Crystal record: Co2NBr (P3m1)

The starting structure is that of ZnO (P6_3mc), with O replaced by equal parts of N and Br and Zn replaced by Co in one ordered arrangement.

We optimised the atoms and lattice with plane-wave PBEsol in GPAW, keeping the symmetry. We then ran r2SCAN (VASP) on the result. For comparison we relaxed it with the machine-learned potential MACE-MPA-0.

Computing times, on virtual CPUs of a shared server
Method | k-points | One run
PBEsol (GPAW) | 12×12×6 | 2.3 min on 8 CPUs
r2SCAN (VASP) | 12×12×6 | not given
MACE-MPA-0 | n/a | under 1 s on 1 CPU
One run is the wall time to compute the 4-atom cell from scratch, at fixed geometry with those k-points, plus any analysis of its bands, orbitals and charges, which differs between methods.

A machine-learned potential finds that this structure, once disturbed, distorts and gains at least 53 meV per atom. The density of states is a broadened average over interpolated bands, and can be 20% or more from the value at the Fermi level itself. The formation energy's elemental references include the Br2 molecule. The Fermi velocity is from interpolated bands, which at times puts it 10 to 20% too low. Bulk Co2NBr was computed with parallel spins. At its relaxed geometry under PBEsol, one antiparallel start ends about 40 meV per magnetic atom higher, and no other order was tried.

The crystal is trigonal (P3m1). Its primitive cell in fractional coordinates:
a, b, c = 3.216, 3.216, 6.03 Å; α, β, γ = 90°, 90°, 120°
N 0.6667 0.3333 0.4014
Co 0 0 0.4096
Co 0.6667 0.3333 0.107
Br 0 0 0.8426

At 0 K, MACE-MPA-0 finds it unstable, with imaginary vibration in a supercell of 16 atoms (down to 73i cm⁻¹). In PBEsol it is unstable against its elements.

Property | Method and value
Formation energy (eV/atom) | MACE-MPA-0 gives 0.100
Spin moment per atom (μB) | r2SCAN gives 1.00
Volume per atom (Å³) | MACE-MPA-0 gives 13.63
Bulk modulus (GPa) | MACE-MPA-0 gives 57
Density of states at E_F (states/eV per atom) | r2SCAN gives 0.47
Mean Fermi velocity (10⁵ m/s) | r2SCAN gives 2.3